Relaxed structures: ScNbMnFe

Biaxial strain was applied to ScNbMnFe in the (001) plane. Positive strain is tensile. The atoms and the rest of the lattice relaxed, so that the only stress is the imposed one.

ScNbMnFe (P42/mmc), spin-polarized, relaxed in AM05 (VASP):
{"group": "P4_2/mmc", "cell": {"a": 4.311, "c": 6.066}, "sites": [["Fe", "2d", 0, 0.5, 0.5], ["Mn", "2c", 0, 0.5, 0], ["Nb", "2f", 0.5, 0.5, 0.25], ["Sc", "2e", 0, 0, 0.25]]}

ScNbMnFe (P42/mmc), spin-polarized, relaxed in MS-PBEl (VASP) (doubtful):
{"group": "P4_2/mmc", "cell": {"a": 4.347, "c": 6.124}, "sites": [["Fe", "2d", 0, 0.5, 0.5], ["Mn", "2c", 0, 0.5, 0], ["Nb", "2f", 0.5, 0.5, 0.25], ["Sc", "2e", 0, 0, 0.25]]}

ScNbMnFe (P42/mmc), +1.5% biaxial strain in the (001) plane, spin-polarized, relaxed in PBEsol (GPAW):
{"group": "P4_2/mmc", "cell": {"a": 4.377, "c": 6.008}, "sites": [["Fe", "2d", 0, 0.5, 0.5], ["Mn", "2c", 0, 0.5, 0], ["Nb", "2f", 0.5, 0.5, 0.25], ["Sc", "2e", 0, 0, 0.25]]}

ScNbMnFe (P42/mmc), +1.5% biaxial strain in the (001) plane, spin-polarized, relaxed in AM05 (VASP):
{"group": "P4_2/mmc", "cell": {"a": 4.375, "c": 6.009}, "sites": [["Fe", "2d", 0, 0.5, 0.5], ["Mn", "2c", 0, 0.5, 0], ["Nb", "2f", 0.5, 0.5, 0.25], ["Sc", "2e", 0, 0, 0.25]]}

ScNbMnFe (P42/mmc), +3% biaxial strain in the (001) plane, spin-polarized, relaxed in PBEsol (GPAW):
{"group": "P4_2/mmc", "cell": {"a": 4.442, "c": 5.952}, "sites": [["Fe", "2d", 0, 0.5, 0.5], ["Mn", "2c", 0, 0.5, 0], ["Nb", "2f", 0.5, 0.5, 0.25], ["Sc", "2e", 0, 0, 0.25]]}

ScNbMnFe (P42/mmc), +3% biaxial strain in the (001) plane, spin-polarized, relaxed in AM05 (VASP):
{"group": "P4_2/mmc", "cell": {"a": 4.44, "c": 5.956}, "sites": [["Fe", "2d", 0, 0.5, 0.5], ["Mn", "2c", 0, 0.5, 0], ["Nb", "2f", 0.5, 0.5, 0.25], ["Sc", "2e", 0, 0, 0.25]]}

ScNbMnFe (P42/mmc), +4.5% biaxial strain in the (001) plane, spin-polarized, relaxed in PBEsol (GPAW):
{"group": "P4_2/mmc", "cell": {"a": 4.507, "c": 5.902}, "sites": [["Fe", "2d", 0, 0.5, 0.5], ["Mn", "2c", 0, 0.5, 0], ["Nb", "2f", 0.5, 0.5, 0.25], ["Sc", "2e", 0, 0, 0.25]]}

ScNbMnFe (P42/mmc), +4.5% biaxial strain in the (001) plane, spin-polarized, relaxed in AM05 (VASP):
{"group": "P4_2/mmc", "cell": {"a": 4.504, "c": 5.907}, "sites": [["Fe", "2d", 0, 0.5, 0.5], ["Mn", "2c", 0, 0.5, 0], ["Nb", "2f", 0.5, 0.5, 0.25], ["Sc", "2e", 0, 0, 0.25]]}

ScNbMnFe (P42/mmc), +4.5% biaxial strain in the (001) plane, spin-polarized, relaxed in MS-PBEl (VASP):
{"group": "P4_2/mmc", "cell": {"a": 4.542, "c": 6.027}, "sites": [["Fe", "2d", 0, 0.5, 0.5], ["Mn", "2c", 0, 0.5, 0], ["Nb", "2f", 0.5, 0.5, 0.25], ["Sc", "2e", 0, 0, 0.25]]}

ScNbMnFe (P42/mmc), +4.5% biaxial strain in the (001) plane, other dimensions held, spin-polarized, relaxed in PBEsol (GPAW):
{"group": "P4_2/mmc", "cell": {"a": 4.507, "c": 6.067}, "sites": [["Fe", "2d", 0, 0.5, 0.5], ["Mn", "2c", 0, 0.5, 0], ["Nb", "2f", 0.5, 0.5, 0.25], ["Sc", "2e", 0, 0, 0.25]]}

ScNbMnFe (P42/mmc), +4.5% biaxial strain in the (001) plane, other dimensions held, spin-polarized, relaxed in AM05 (VASP):
{"group": "P4_2/mmc", "cell": {"a": 4.504, "c": 6.066}, "sites": [["Fe", "2d", 0, 0.5, 0.5], ["Mn", "2c", 0, 0.5, 0], ["Nb", "2f", 0.5, 0.5, 0.25], ["Sc", "2e", 0, 0, 0.25]]}
